Relaxed structures: HgZnSeTe

Films of HgZnSeTe with (11-20) faces were cut to different thicknesses. Each has the bulk's composition, and bare surfaces. Indices refer to the conventional cell of the ordered crystal (R3m). The in-plane lattice was held at the bulk's, and all atoms relaxed.

HgZnSeTe (R3m), relaxed in LDA (Quantum ESPRESSO):
{"group": "R3m", "cell": {"a": 4.239, "c": 21.14}, "sites": [["Hg", "3a", 0, 0, 0.4916], ["Se", "3a", 0, 0, 0.3691], ["Te", "3a", 0, 0, 0.8832], ["Zn", "3a", 0, 0, 0.0061]]}

The (11-20) surface of HgZnSeTe (R3m), 4.2 Å film, relaxed in LDA (Quantum ESPRESSO):
8
Lattice="7.4597 0.0046 0 -2.4124 6.9335 0 0 0 15.123" pbc="T T F"
Te 1.002 4.389 6.053
Se 6.138 1.074 6.544
Zn -1.046 3.343 7.211
Hg 1.533 6.802 7.251
Hg 2.739 3.336 7.872
Zn -2.252 6.81 7.912
Se 4.932 4.541 8.579
Te 2.208 0.923 9.07

The (11-20) surface of HgZnSeTe (R3m), 6.4 Å film, relaxed in LDA (Quantum ESPRESSO):
12
Lattice="7.4597 0.0046 0 -2.4124 6.9335 0 0 0 17.246" pbc="T T F"
Te 1.124 4.205 6.133
Se 6.334 1.023 6.555
Hg 1.673 6.769 6.844
Zn -1.098 3.341 7.118
Zn 7.24 0.126 8.623
Te 2.272 0.895 8.623
Hg 2.281 3.676 8.623
Se 4.895 4.523 8.623
Zn -1.098 3.341 10.128
Hg 1.673 6.769 10.402
Se 6.334 1.023 10.691
Te 1.124 4.205 11.113

The (11-20) surface of HgZnSeTe (R3m), 8.5 Å film, relaxed in LDA (Quantum ESPRESSO):
16
Lattice="7.4597 0.0046 0 -2.4124 6.9335 0 0 0 19.369" pbc="T T F"
Te 1.058 4.256 5.953
Se 6.31 0.982 6.668
Hg 1.636 6.707 7.006
Zn -1.001 3.309 7.192
Hg 2.521 3.601 8.201
Zn 7.292 0.059 8.648
Se 4.993 4.478 8.675
Te 2.316 0.896 8.805
Te 1.11 4.363 10.564
Se 6.199 1.011 10.694
Zn 6.086 3.526 10.721
Hg 3.727 0.134 11.168
Zn -2.207 6.776 12.177
Hg 2.842 3.241 12.363
Se 5.104 4.448 12.701
Te 2.264 0.789 13.416
